GaAlS3 (Pmn21)

This crystal was built from GaAlO3 (Pmn21; itself made from Al2O3 by substitution) by replacing O by S.

The geometry is from PBEsol (VASP, 520 eV cutoff) under symmetry constraints. Single-point runs followed with the hybrid HSE06@PBE (GPAW). Values from the machine-learned potential MACE-MPA-0+D3(BJ) follow a separate relaxation.

Computing times, on virtual CPUs of a shared server
Method | k-points | One run
PBEsol (VASP) | 7×5×2 | not given
r2SCAN (GPAW) | 7×5×2 | 6.3 min on 2 CPUs
HSE06@PBE (GPAW) | 4×3×1 | 75 s on 2 CPUs
MACE-MPA-0+D3(BJ) | n/a | under 1 s on 1 CPU
One run is the wall time to compute the 10-atom cell from scratch, at fixed geometry with those k-points, plus any analysis of its bands, orbitals and charges, which differs between methods.

An atom moved by 1.1 Å as the cell relaxed, so its bonds may not be those that it was built with. A machine-learned potential finds that this structure, once disturbed, distorts and gains at least 27 meV per atom. The formation energy's elemental references include the S8 molecule.

Property | PBEsol | HSE06@PBE | MACE-MPA-0+D3(BJ)
Band gap (eV) | 1.44 | 2.58 | n/a
Formation energy (eV/atom) | −0.747 | n/a | −0.826
Volume per atom (Å³) | 22.27 | n/a | 22.58
Harmonic-mean electron mass (m_e) | 0.316 | n/a | n/a

In PBEsol the gap is direct; the valence edge is mainly S p; the conduction edge is mainly Ga s, S s and S p.

At 0 K, PBEsol finds it unstable, with imaginary vibration at the zone centre (down to 80i cm⁻¹).

The crystal is orthorhombic (Pmn21). Its primitive cell in extended XYZ format, in Å:
10
Lattice="-3.6612 0 0 0 -5.368 0 0 0 11.333" pbc="T T T"
S -1.831 -1.643 1.854
S 0 -4.584 0.233
S 0 -3.725 7.52
S 0 -4.33 3.708
S -1.831 -1.038 9.374
S -1.831 -0.784 5.899
Al -1.831 -0.37 3.757
Al 0 -4.998 9.424
Ga -1.831 -2.317 7.448
Ga 0 -3.051 1.781